Relaxed structures: InGaTe2

In InGaTe2, a fraction x of the Te atoms was replaced by S. Every composition used one cell of 8 atoms with 4 of these sites, and the atoms and the lattice relaxed.

InGaTe2 (I4/mcm), relaxed in optB88-vdW (VASP):
{"group": "I4/mcm", "cell": {"a": 8.492, "c": 6.843}, "sites": [["Ga", "4b", 0, 0.5, 0.25], ["In", "4a", 0, 0, 0.25], ["Te", "8h", 0.173, 0.327, 0.5]]}

InGaTe2 (I4/mcm), relaxed in MS1 (VASP):
{"group": "I4/mcm", "cell": {"a": 8.461, "c": 6.777}, "sites": [["Ga", "4b", 0, 0.5, 0.25], ["In", "4a", 0, 0, 0.25], ["Te", "8h", 0.1713, 0.3287, 0.5]]}

InGaTe2 (I4/mcm), relaxed in B3PW91 (VASP):
{"group": "I4/mcm", "cell": {"a": 8.565, "c": 6.826}, "sites": [["Ga", "4b", 0, 0.5, 0.25], ["In", "4a", 0, 0, 0.25], ["Te", "8h", 0.168, 0.332, 0.5]]}

In2Ga2Te3S (Fmm2), unstable to distortion according to a learned potential, relaxed in PBEsol (GPAW):
{"group": "Fmm2", "cell": {"a": 6.508, "b": 11.438, "c": 11.639}, "sites": [["Ga", "8d", 0.2393, 0, 0.4948], ["In", "8b", 0.25, 0.25, 0.2462], ["S", "4a", 0, 0, 0.347], ["Te", "4a", 0, 0, 0.6808], ["Te", "8c", 0, 0.178, 0.9952]]}

In2Ga2Te3S (Fmm2), unstable to distortion according to a learned potential, relaxed in MS1 (VASP):
{"group": "Fmm2", "cell": {"a": 6.539, "b": 11.889, "c": 12.04}, "sites": [["Ga", "8d", 0.2382, 0, 0.4966], ["In", "8b", 0.25, 0.25, 0.242], ["S", "4a", 0, 0, 0.3574], ["Te", "4a", 0, 0, 0.6763], ["Te", "8c", 0, 0.1706, 0.9946]]}

InGaTeS (Ima2), unstable to distortion according to a learned potential, relaxed in PBEsol (GPAW):
{"group": "Ima2", "cell": {"a": 6.301, "b": 8.12, "c": 8.016}, "sites": [["Ga", "4a", 0, 0, 0.7626], ["In", "4a", 0, 0, 0.2507], ["S", "4b", 0.25, 0.648, 0.4137], ["Te", "4b", 0.25, 0.1837, 0.5731]]}

InGaTeS (Ima2), unstable to distortion according to a learned potential, relaxed in optB88-vdW (VASP):
{"group": "Ima2", "cell": {"a": 6.434, "b": 8.34, "c": 8.235}, "sites": [["Ga", "4a", 0, 0, 0.7628], ["In", "4a", 0, 0, 0.251], ["S", "4b", 0.25, 0.6425, 0.4086], ["Te", "4b", 0.25, 0.1798, 0.5775]]}

InGaTeS (Ima2), unstable to distortion according to a learned potential, relaxed in MS1 (VASP):
{"group": "Ima2", "cell": {"a": 6.355, "b": 8.306, "c": 8.33}, "sites": [["Ga", "4a", 0, 0, 0.7576], ["In", "4a", 0, 0, 0.264], ["S", "4b", 0.25, 0.6388, 0.3999], ["Te", "4b", 0.25, 0.1826, 0.5784]]}

InGaTeS (Ima2), unstable to distortion according to a learned potential, relaxed in B3PW91 (VASP):
{"group": "Ima2", "cell": {"a": 6.412, "b": 8.468, "c": 8.282}, "sites": [["Ga", "4a", 0, 0, 0.7628], ["In", "4a", 0, 0, 0.2495], ["S", "4b", 0.25, 0.636, 0.4058], ["Te", "4b", 0.25, 0.1759, 0.5819]]}

In2Ga2TeS3 (Fmm2), unstable to distortion according to a learned potential, relaxed in PBEsol (GPAW):
{"group": "Fmm2", "cell": {"a": 6.207, "b": 11.266, "c": 11.045}, "sites": [["Ga", "8d", 0.2418, 0, 0.9929], ["In", "8b", 0.25, 0.25, 0.2524], ["S", "4a", 0, 0, 0.3407], ["S", "8c", 0, 0.1579, 0.9938], ["Te", "4a", 0, 0, 0.6811]]}

In2Ga2TeS3 (Fmm2), unstable to distortion according to a learned potential, relaxed in MS1 (VASP):
{"group": "Fmm2", "cell": {"a": 6.248, "b": 11.627, "c": 11.598}, "sites": [["Ga", "8d", 0.2422, 0, 0.9926], ["In", "8b", 0.25, 0.25, 0.2539], ["S", "4a", 0, 0, 0.3513], ["S", "8c", 0, 0.1497, 0.9913], ["Te", "4a", 0, 0, 0.673]]}

InGaS2 (I4/mcm), unstable to distortion according to a learned potential, relaxed in r2SCAN (VASP):
{"group": "I4/mcm", "cell": {"a": 7.851, "c": 6.09}, "sites": [["Ga", "4b", 0, 0.5, 0.25], ["In", "4a", 0, 0, 0.25], ["S", "8h", 0.1554, 0.3446, 0.5]]}

InGaS2 (I4/mcm), unstable to distortion according to a learned potential, relaxed in PBEsol (GPAW):
{"group": "I4/mcm", "cell": {"a": 7.656, "c": 6.086}, "sites": [["Ga", "4b", 0, 0.5, 0.25], ["In", "4a", 0, 0, 0.25], ["S", "8h", 0.1618, 0.3382, 0.5]]}

InGaS2 (I4/mcm), unstable to distortion according to a learned potential, relaxed in optB88-vdW (VASP):
{"group": "I4/mcm", "cell": {"a": 7.814, "c": 6.18}, "sites": [["Ga", "4b", 0, 0.5, 0.25], ["In", "4a", 0, 0, 0.25], ["S", "8h", 0.1576, 0.3424, 0.5]]}

InGaS2 (I4/mcm), unstable to distortion according to a learned potential, relaxed in MS1 (VASP):
{"group": "I4/mcm", "cell": {"a": 7.895, "c": 6.124}, "sites": [["Ga", "4b", 0, 0.5, 0.25], ["In", "4a", 0, 0, 0.25], ["S", "8h", 0.1541, 0.3459, 0.5]]}
